Crystal record: HgGe2S2 (R-3m)

The starting structure is a calculated one from the Alexandria database (agm005955820).

VASP relaxed the cell in r2SCAN, with PBE PAW potentials (S, Ge_d, Hg), a 500 eV cutoff, Gaussian smearing of 0.02 eV. That geometry also served for the hybrid HSE06 (VASP). A copy was also relaxed with PBEsol (VASP) and the machine-learned potential PET-OMAD-S.

Computing times, on virtual CPUs of a shared Intel Xeon server
Method | k-points | One run
r2SCAN (VASP) | 8×8×8 | 3.3 min on 1 CPU
PBEsol (VASP) | 8×8×8 | 77 s on 1 CPU
SCAN+rVV10 (VASP) | 8×8×8 | 4 min on 1 CPU
HSEsol (VASP) | 5×5×5 | 6.8 min on 16 CPUs
HSE06 (VASP) | 5×5×5 | 7.1 min on 16 CPUs
PET-OMAD-S | n/a | under 1 s on 1 CPU
One run is the wall time to compute the 5-atom cell from scratch, at fixed geometry with those k-points, plus any analysis of its bands, orbitals and charges, which differs between methods.

Spin-orbit coupling is left out of the properties listed below, though the crystal holds Hg. The formation energy's elemental references include the S8 molecule.

The crystal is trigonal (R-3m). Its primitive cell in extended XYZ format, in Å:
5
Lattice="-1.8002 3.118 0 1.8002 3.118 0 -1.8002 -1.0393 -10.7719" pbc="T T T"
S -1.8 1.039 -7.633
S 0 4.157 -3.139
Ge 0 2.079 -4.377
Ge -1.8 3.118 -6.395
Hg 0 0 0

Property | Method and value
Band gap (eV) | r2SCAN gives 0.45, HSE06 gives 0.61, PBEsol gives 0.11
Formation energy (eV/atom) | r2SCAN gives −0.189, PBEsol gives −0.195, PET-OMAD-S gives −0.201
Volume per atom (Å³) | r2SCAN gives 24.19, PBEsol gives 22.91, PET-OMAD-S gives 22.76
Bulk modulus (GPa) | PBEsol gives 26, PET-OMAD-S gives 22
Harmonic-mean electron mass (m_e) | r2SCAN gives 0.302
Harmonic-mean hole mass (m_e) | r2SCAN gives 0.45
Shear modulus (GPa) | PBEsol gives 13, PET-OMAD-S gives 13
Highest TO phonon at Γ (cm⁻¹) | PBEsol gives 337, PET-OMAD-S gives 331

In r2SCAN the gap is indirect; the valence edge is mainly S p and Ge s.

At 0 K, PBEsol finds no imaginary vibration at the zone centre.